Relaxed structures: Rh8Pd

One point defect at a time was put into Rh8Pd: Pd-on-Rh antisite (next to 2 Pd and 10 Rh); Rh vacancy (next to 1 Pd and 11 Rh); B interstitial. The perfect cell has 27 atoms. Its lattice was held, and the atoms relaxed.

Rh8Pd (I4/mmm), relaxed in PBEsol:
{"group": "I4/mmm", "cell": {"a": 8.044, "c": 3.789}, "sites": [["Pd", "2a", 0, 0, 0], ["Rh", "8h", 0.1694, 0.1694, 0.5], ["Rh", "8i", 0, 0.3356, 0]]}

Rh8Pd (I4/mmm), relaxed in r2SCAN+D3(BJ):
{"group": "I4/mmm", "cell": {"a": 8.055, "c": 3.791}, "sites": [["Pd", "2a", 0, 0, 0], ["Rh", "8h", 0.1696, 0.1696, 0.5], ["Rh", "8i", 0, 0.3357, 0]]}

A neutral Pd-on-Rh antisite (next to 2 Pd and 10 Rh) in Rh8Pd (I4/mmm), 27-atom cell, relaxed in r2SCAN:
{"group": "Fmm2", "cell": {"a": 11.424, "b": 11.442, "c": 11.442}, "sites": [["Pd", "4a", 0, 0, 0.6676], ["Pd", "4a", 0, 0, 0.9998], ["Pd", "8d", 0.167, 0, 0.4996], ["Rh", "4a", 0, 0, 0.3304], ["Rh", "8c", 0, 0.1682, 0.168], ["Rh", "8c", 0, 0.1687, 0.8332], ["Rh", "8c", 0, 0.1716, 0.4985], ["Rh", "8d", 0.1671, 0, 0.1698], ["Rh", "8d", 0.1681, 0, 0.8316], ["Rh", "16e", 0.1667, 0.1678, 0.3322], ["Rh", "16e", 0.1668, 0.1694, 0.9998], ["Rh", "16e", 0.1679, 0.1692, 0.6681]]}

A neutral Pd-on-Rh antisite (next to 2 Pd and 10 Rh) in Rh8Pd (I4/mmm), 27-atom cell, relaxed in PBEsol:
{"group": "Fmm2", "cell": {"a": 11.366, "b": 11.376, "c": 11.376}, "sites": [["Pd", "4a", 0, 0, 0.6676], ["Pd", "4a", 0, 0, 0.9999], ["Pd", "8d", 0.167, 0, 0.4996], ["Rh", "4a", 0, 0, 0.3308], ["Rh", "8c", 0, 0.1681, 0.1679], ["Rh", "8c", 0, 0.1686, 0.8332], ["Rh", "8c", 0, 0.1711, 0.4986], ["Rh", "8d", 0.167, 0, 0.1695], ["Rh", "8d", 0.168, 0, 0.8318], ["Rh", "16e", 0.1667, 0.1677, 0.3323], ["Rh", "16e", 0.1668, 0.1691, 0.9998], ["Rh", "16e", 0.1678, 0.169, 0.668]]}

A neutral Pd-on-Rh antisite (next to 2 Pd and 10 Rh) in Rh8Pd (I4/mmm), 27-atom cell, relaxed in r2SCAN+D3(BJ):
{"group": "Fmm2", "cell": {"a": 11.373, "b": 11.391, "c": 11.391}, "sites": [["Pd", "4a", 0, 0, 0.6676], ["Pd", "4a", 0, 0, 0.9998], ["Pd", "8d", 0.167, 0, 0.4996], ["Rh", "4a", 0, 0, 0.3305], ["Rh", "8c", 0, 0.1681, 0.168], ["Rh", "8c", 0, 0.1687, 0.8332], ["Rh", "8c", 0, 0.1715, 0.4986], ["Rh", "8d", 0.167, 0, 0.1697], ["Rh", "8d", 0.1681, 0, 0.8317], ["Rh", "16e", 0.1667, 0.1677, 0.3323], ["Rh", "16e", 0.1668, 0.1693, 0.9998], ["Rh", "16e", 0.1679, 0.1691, 0.6681]]}

A neutral Rh vacancy (next to 1 Pd and 11 Rh) in Rh8Pd (I4/mmm), 27-atom cell, relaxed in r2SCAN:
{"group": "Imm2", "cell": {"a": 8.091, "b": 11.424, "c": 8.091}, "sites": [["Pd", "2a", 0, 0, 0.9915], ["Pd", "4d", 0, 0.3341, 0.0007], ["Rh", "2a", 0, 0, 0.3434], ["Rh", "4c", 0.1656, 0.5, 0.4976], ["Rh", "4c", 0.1719, 0.5, 0.8309], ["Rh", "4c", 0.1779, 0.5, 0.1699], ["Rh", "4d", 0, 0.332, 0.6636], ["Rh", "4d", 0, 0.3324, 0.3348], ["Rh", "8e", 0.1612, 0.1627, 0.5039], ["Rh", "8e", 0.1676, 0.166, 0.8283], ["Rh", "8e", 0.1677, 0.1665, 0.1693]]}

A neutral Rh vacancy (next to 1 Pd and 11 Rh) in Rh8Pd (I4/mmm), 27-atom cell, relaxed in PBEsol:
{"group": "Imm2", "cell": {"a": 8.044, "b": 11.366, "c": 8.044}, "sites": [["Pd", "2a", 0, 0, 0.9921], ["Pd", "4d", 0, 0.334, 0.0006], ["Rh", "2a", 0, 0, 0.3422], ["Rh", "4c", 0.1657, 0.5, 0.4979], ["Rh", "4c", 0.1715, 0.5, 0.8315], ["Rh", "4c", 0.1764, 0.5, 0.1696], ["Rh", "4d", 0, 0.3321, 0.6639], ["Rh", "4d", 0, 0.3325, 0.3347], ["Rh", "8e", 0.162, 0.1634, 0.5032], ["Rh", "8e", 0.1677, 0.1664, 0.1689], ["Rh", "8e", 0.1678, 0.1664, 0.8291]]}

A neutral Rh vacancy (next to 1 Pd and 11 Rh) in Rh8Pd (I4/mmm), 27-atom cell, relaxed in r2SCAN+D3(BJ):
{"group": "Imm2", "cell": {"a": 8.055, "b": 11.373, "c": 8.055}, "sites": [["Pd", "2a", 0, 0, 0.9913], ["Pd", "4d", 0, 0.3341, 0.0007], ["Rh", "2a", 0, 0, 0.3434], ["Rh", "4c", 0.1657, 0.5, 0.4977], ["Rh", "4c", 0.1717, 0.5, 0.8311], ["Rh", "4c", 0.1778, 0.5, 0.1697], ["Rh", "4d", 0, 0.332, 0.6638], ["Rh", "4d", 0, 0.3325, 0.3347], ["Rh", "8e", 0.1612, 0.1627, 0.5039], ["Rh", "8e", 0.1673, 0.1659, 0.8283], ["Rh", "8e", 0.1676, 0.1664, 0.1691]]}

A neutral B interstitial in Rh8Pd (I4/mmm), 27-atom cell, relaxed in r2SCAN:
{"group": "I4/mmm", "cell": {"a": 8.091, "c": 11.424}, "sites": [["B", "2a", 0, 0, 0], ["Pd", "2b", 0, 0, 0.5], ["Pd", "4e", 0, 0, 0.1772], ["Rh", "8h", 0.1776, 0.1776, 0], ["Rh", "8j", 0, 0.3369, 0.5], ["Rh", "16m", 0.1701, 0.1701, 0.333], ["Rh", "16n", 0, 0.3376, 0.1678]]}

A neutral B interstitial in Rh8Pd (I4/mmm), 27-atom cell, relaxed in PBEsol:
{"group": "I4/mmm", "cell": {"a": 8.044, "c": 11.366}, "sites": [["B", "2a", 0, 0, 0], ["Pd", "2b", 0, 0, 0.5], ["Pd", "4e", 0, 0, 0.1772], ["Rh", "8h", 0.1777, 0.1777, 0], ["Rh", "8j", 0, 0.3367, 0.5], ["Rh", "16m", 0.1698, 0.1698, 0.3329], ["Rh", "16n", 0, 0.3373, 0.1677]]}

A neutral B interstitial in Rh8Pd (I4/mmm), 27-atom cell, relaxed in r2SCAN+D3(BJ):
{"group": "I4/mmm", "cell": {"a": 8.055, "c": 11.373}, "sites": [["B", "2a", 0, 0, 0], ["Pd", "2b", 0, 0, 0.5], ["Pd", "4e", 0, 0, 0.1772], ["Rh", "8h", 0.1776, 0.1776, 0], ["Rh", "8j", 0, 0.3367, 0.5], ["Rh", "16m", 0.17, 0.17, 0.333], ["Rh", "16n", 0, 0.3374, 0.1678]]}
